Ca2ZnO2Br2 (C2/m)

Ca2ZnO2Br2 was built from Sr2HgO2Br2 (C2/m) by replacing Hg by Zn, then replacing Sr by Ca.

Structure relaxed by r2SCAN in our DFT code. Relaxed separately: the hybrid HSE06 (our DFT code) and PBEsol (our DFT code).

Computing times, on virtual CPUs of a shared AMD EPYC server
Method | k-points | One run
r2SCAN (our DFT code) | 7×7×4 | 48 s on 1 CPU
PBEsol (our DFT code) | 7×7×4 | 34 s on 1 CPU
OFR2 (VASP) | 7×7×4 | not given
r2SCAN+D3(BJ)-ATM (our DFT code) | 7×7×4 | 30 s on 1 CPU
DD-RSH-CAM (our DFT code) | 4×4×2 | 55 s on 1 CPU
HSE06 (our DFT code) | 4×4×2 | 37 s on 1 CPU
RPA@r2SCAN (VASP) | n/a | not given
One run is the wall time to compute the 7-atom cell from scratch, at fixed geometry with those k-points, plus any analysis of its bands, orbitals and charges, which differs between methods. One run of DD-RSH-CAM (our DFT code) leaves out the run for its permittivity. Semilocal runs correct the energies, forces and stresses of HSE06 (our DFT code) for a coarse k-mesh, and a single run's time leaves them out. The RPA's time for a cell covers about twenty starts of its program, on the primitive cell and several k-meshes, which count as one run.

A machine-learned potential finds that this structure, once disturbed, distorts and gains at least 22 meV per atom. The formation energy's elemental references include the Br2 molecule. The HSE06 k-mesh is coarse, which can put its gap about 0.05 eV off.

data_Ca2ZnO2Br2
_symmetry_space_group_name_H-M 'C2/m'
_symmetry_Int_Tables_number 12
_cell_length_a 11.244
_cell_length_b 3.815
_cell_length_c 7.565
_cell_angle_alpha 90
_cell_angle_beta 122.7
_cell_angle_gamma 90
loop_
_atom_site_label
_atom_site_fract_x
_atom_site_fract_y
_atom_site_fract_z
O1 0.1809 0 0.068
Br1 0.5748 0 0.3546
Ca1 0.198 0 0.7784
Zn1 0 0 0

Property | r2SCAN | HSE06 | PBEsol
Band gap (eV) | 4.32 | 4.93 | 3.64
Formation energy (eV/atom) | −2.422 | −2.257 | −2.241
Volume per atom (Å³) | 19.50 | 19.80 | 18.97
Mean static permittivity | 13.7 | n/a | 14.6
Bulk modulus (GPa) | n/a | n/a | 49
Harmonic-mean electron mass (m_e) | 0.385 | 0.357 | 0.355

In r2SCAN the gap is indirect; the valence edge is mainly Br p and O p. The hybrid DD-RSH-CAM in our DFT code disagrees on the band gap, giving 6.32 eV.

At 0 K, r2SCAN finds no imaginary vibration at the zone centre, though HSE06 finds it unstable against strain. The RPA's numerical error is about 5 meV per atom in a crystal with a clear gap and 15 in one without, or at times three times that, so it doesn't resolve smaller differences. In RPA@r2SCAN (VASP), at the r2SCAN geometry, this crystal's formation energy from the elements is −2.435 eV/atom.